Relaxed structures: Sc5In3N8

One point defect at a time was put into Sc5In3N8: N vacancy (site 2 of 4); Sc vacancy (site 2 of 4); In vacancy (site 2 of 2). The perfect cell has 32 atoms. Its lattice was held, and the atoms relaxed.

A neutral N vacancy (site 2 of 4) in Sc5In3N8 (P2/m), 32-atom cell, relaxed in r2SCAN:
31
Lattice="0 6.4734 0 -6.4117 3.2367 -0.0296 0.0417 3.2367 9.1329" pbc="T T T"
N -4.844 3.24 0.021
Sc -6.408 4.855 -0.017
In -3.196 4.855 -0.009
N -4.844 6.47 0.021
N -6.333 4.855 2.248
N -6.316 8.092 2.249
In -1.616 3.265 2.307
In -1.616 6.445 2.307
Sc -4.873 6.544 2.265
N -3.236 8.092 2.287
Sc -4.873 9.64 2.265
Sc -6.369 4.855 4.508
N -4.769 6.46 4.459
Sc -3.185 8.092 4.545
N -4.769 9.724 4.459
N -1.578 3.247 4.614
Sc 0.016 4.855 4.592
N -1.578 6.463 4.614
Sc -3.169 4.855 4.666
Sc -1.561 3.225 6.825
N -3.146 4.855 6.802
N -0.025 4.855 6.842
In -4.797 6.484 6.796
Sc -1.561 6.485 6.825
N -3.147 8.092 6.811
N -0.017 8.092 6.848
In -4.797 9.699 6.796
In -3.152 4.855 9.111
N -1.496 6.476 9.096
N -1.496 9.708 9.096
Sc -6.366 11.329 9.06

A neutral N vacancy (site 2 of 4) in Sc5In3N8 (P2/m), 32-atom cell, relaxed in PBEsol:
31
Lattice="0 6.4464 0 -6.3739 3.2232 -0.0353 0.0498 3.2232 9.0913" pbc="T T T"
N -4.823 3.227 0.021
Sc -6.371 4.835 -0.021
In -3.176 4.835 -0.013
N -4.823 6.443 0.021
N -6.284 4.835 2.234
N -6.265 8.058 2.233
In -1.605 3.257 2.3
In -1.605 6.413 2.3
Sc -4.841 6.516 2.25
N -3.22 8.058 2.279
Sc -4.841 9.6 2.25
N -4.736 6.432 4.426
N -4.736 9.684 4.426
Sc -6.329 4.835 4.48
Sc -3.162 8.058 4.522
N -1.565 3.235 4.6
Sc -3.146 4.835 4.644
Sc 0.02 4.835 4.572
N -1.565 6.435 4.6
Sc -1.546 3.211 6.792
N -3.117 4.835 6.763
N -0.03 4.835 6.81
In -4.767 6.457 6.756
Sc -1.546 6.458 6.792
N -3.119 8.058 6.773
N -0.021 8.058 6.815
In -4.767 9.659 6.756
N -1.47 6.449 9.049
N -1.47 9.667 9.049
Sc -6.316 11.281 9.011
In -3.125 4.835 9.066

A neutral N vacancy (site 2 of 4) in Sc5In3N8 (P2/m), 32-atom cell, relaxed in r2SCAN+D3(BJ)-ATM:
31
Lattice="0 6.4593 0 -6.3974 3.2297 -0.03 0.0423 3.2297 9.1119" pbc="T T T"
N -4.833 3.233 0.02
Sc -6.393 4.845 -0.017
In -3.189 4.845 -0.007
N -4.833 6.456 0.02
N -6.319 4.845 2.243
N -6.302 8.074 2.243
In -1.613 3.259 2.302
In -1.613 6.43 2.302
Sc -4.86 6.528 2.258
N -3.228 8.074 2.281
Sc -4.86 9.621 2.258
N -4.757 6.446 4.448
N -4.757 9.702 4.448
Sc -6.355 4.845 4.498
Sc -3.177 8.074 4.535
N -1.574 3.24 4.602
Sc 0.017 4.845 4.581
N -1.574 6.449 4.602
Sc -3.162 4.845 4.652
Sc -1.557 3.218 6.81
N -3.139 4.845 6.786
N -0.025 4.845 6.827
In -4.786 6.47 6.78
Sc -1.557 6.471 6.81
N -3.14 8.074 6.796
N -0.017 8.074 6.831
In -4.786 9.678 6.78
Sc -6.35 11.304 9.04
In -3.145 4.845 9.089
N -1.492 6.462 9.076
N -1.492 9.686 9.076

A neutral Sc vacancy (site 2 of 4) in Sc5In3N8 (P2/m), 32-atom cell, relaxed in r2SCAN:
{"group": "C2/m", "cell": {"a": 12.824, "b": 6.473, "c": 11.111, "beta": 124.72}, "sites": [["In", "4i", 0.248, 0.5, 0.9959], ["In", "8j", 0.0046, 0.2449, 0.2603], ["N", "4i", 0.1239, 0.5, 0.7445], ["N", "4i", 0.1288, 0, 0.25], ["N", "4i", 0.1328, 0.5, 0.2509], ["N", "4i", 0.1336, 0, 0.7628], ["N", "8j", 0.1209, 0.2502, 0.0032], ["N", "8j", 0.1368, 0.27, 0.508], ["Sc", "2a", 0, 0, 0], ["Sc", "2b", 0, 0.5, 0], ["Sc", "2d", 0, 0.5, 0.5], ["Sc", "4i", 0.2416, 0, 0.4985], ["Sc", "8j", 0.2448, 0.2449, 0.7451]]}

A neutral Sc vacancy (site 2 of 4) in Sc5In3N8 (P2/m), 32-atom cell, relaxed in PBEsol:
{"group": "C2/m", "cell": {"a": 12.748, "b": 6.446, "c": 11.046, "beta": 124.61}, "sites": [["In", "4i", 0.2481, 0.5, 0.9959], ["In", "8j", 0.0053, 0.2449, 0.2608], ["N", "4i", 0.1239, 0.5, 0.7439], ["N", "4i", 0.13, 0, 0.2499], ["N", "4i", 0.1332, 0, 0.762], ["N", "4i", 0.1336, 0.5, 0.251], ["N", "8j", 0.1204, 0.2503, 0.0038], ["N", "8j", 0.1374, 0.2701, 0.5091], ["Sc", "2a", 0, 0, 0], ["Sc", "2b", 0, 0.5, 0], ["Sc", "2d", 0, 0.5, 0.5], ["Sc", "4i", 0.2414, 0, 0.4984], ["Sc", "8j", 0.2449, 0.2452, 0.7455]]}

A neutral Sc vacancy (site 2 of 4) in Sc5In3N8 (P2/m), 32-atom cell, relaxed in r2SCAN+D3(BJ)-ATM:
{"group": "C2/m", "cell": {"a": 12.795, "b": 6.459, "c": 11.085, "beta": 124.71}, "sites": [["In", "4i", 0.248, 0.5, 0.9959], ["In", "8j", 0.0046, 0.2449, 0.2602], ["N", "4i", 0.1239, 0.5, 0.7446], ["N", "4i", 0.1289, 0, 0.2499], ["N", "4i", 0.1327, 0.5, 0.2508], ["N", "4i", 0.1334, 0, 0.7625], ["N", "8j", 0.1209, 0.2502, 0.0031], ["N", "8j", 0.1367, 0.2697, 0.508], ["Sc", "2a", 0, 0, 0], ["Sc", "2b", 0, 0.5, 0], ["Sc", "2d", 0, 0.5, 0.5], ["Sc", "4i", 0.2415, 0, 0.4986], ["Sc", "8j", 0.2448, 0.2449, 0.7452]]}

A neutral In vacancy (site 2 of 2) in Sc5In3N8 (P2/m), 32-atom cell, relaxed in r2SCAN:
{"group": "C2/m", "cell": {"a": 12.824, "b": 6.473, "c": 11.111, "beta": 124.72}, "sites": [["In", "2b", 0, 0.5, 0], ["In", "8j", 0.2469, 0.2445, 0.2448], ["N", "4i", 0.1175, 0, 0.7488], ["N", "4i", 0.1204, 0.5, 0.7484], ["N", "4i", 0.1242, 0.5, 0.2511], ["N", "4i", 0.1307, 0, 0.2683], ["N", "8j", 0.1214, 0.2497, 0.4941], ["N", "8j", 0.1327, 0.2649, 0.9946], ["Sc", "2c", 0, 0, 0.5], ["Sc", "2d", 0, 0.5, 0.5], ["Sc", "4i", 0.2427, 0, 0.001], ["Sc", "4i", 0.2497, 0.5, 0.4978], ["Sc", "8j", 0.0007, 0.2438, 0.245]]}

A neutral In vacancy (site 2 of 2) in Sc5In3N8 (P2/m), 32-atom cell, relaxed in PBEsol:
{"group": "C2/m", "cell": {"a": 12.748, "b": 6.446, "c": 11.046, "beta": 124.61}, "sites": [["In", "2b", 0, 0.5, 0], ["In", "8j", 0.2474, 0.2446, 0.2451], ["N", "4i", 0.1168, 0, 0.7487], ["N", "4i", 0.1191, 0.5, 0.7483], ["N", "4i", 0.1244, 0.5, 0.2521], ["N", "4i", 0.1304, 0, 0.2682], ["N", "8j", 0.1209, 0.2497, 0.4932], ["N", "8j", 0.1326, 0.2641, 0.9939], ["Sc", "2c", 0, 0, 0.5], ["Sc", "2d", 0, 0.5, 0.5], ["Sc", "4i", 0.2426, 0, 0.0011], ["Sc", "4i", 0.2497, 0.5, 0.4977], ["Sc", "8j", 0.001, 0.244, 0.2452]]}

A neutral In vacancy (site 2 of 2) in Sc5In3N8 (P2/m), 32-atom cell, relaxed in r2SCAN+D3(BJ)-ATM:
{"group": "C2/m", "cell": {"a": 12.795, "b": 6.459, "c": 11.085, "beta": 124.71}, "sites": [["In", "2b", 0, 0.5, 0], ["In", "8j", 0.247, 0.2445, 0.2449], ["N", "4i", 0.1176, 0, 0.7488], ["N", "4i", 0.1203, 0.5, 0.7485], ["N", "4i", 0.1242, 0.5, 0.2512], ["N", "4i", 0.1306, 0, 0.268], ["N", "8j", 0.1214, 0.2497, 0.4942], ["N", "8j", 0.1326, 0.2646, 0.9946], ["Sc", "2c", 0, 0, 0.5], ["Sc", "2d", 0, 0.5, 0.5], ["Sc", "4i", 0.2427, 0, 0.001], ["Sc", "4i", 0.2497, 0.5, 0.4977], ["Sc", "8j", 0.0008, 0.2438, 0.245]]}
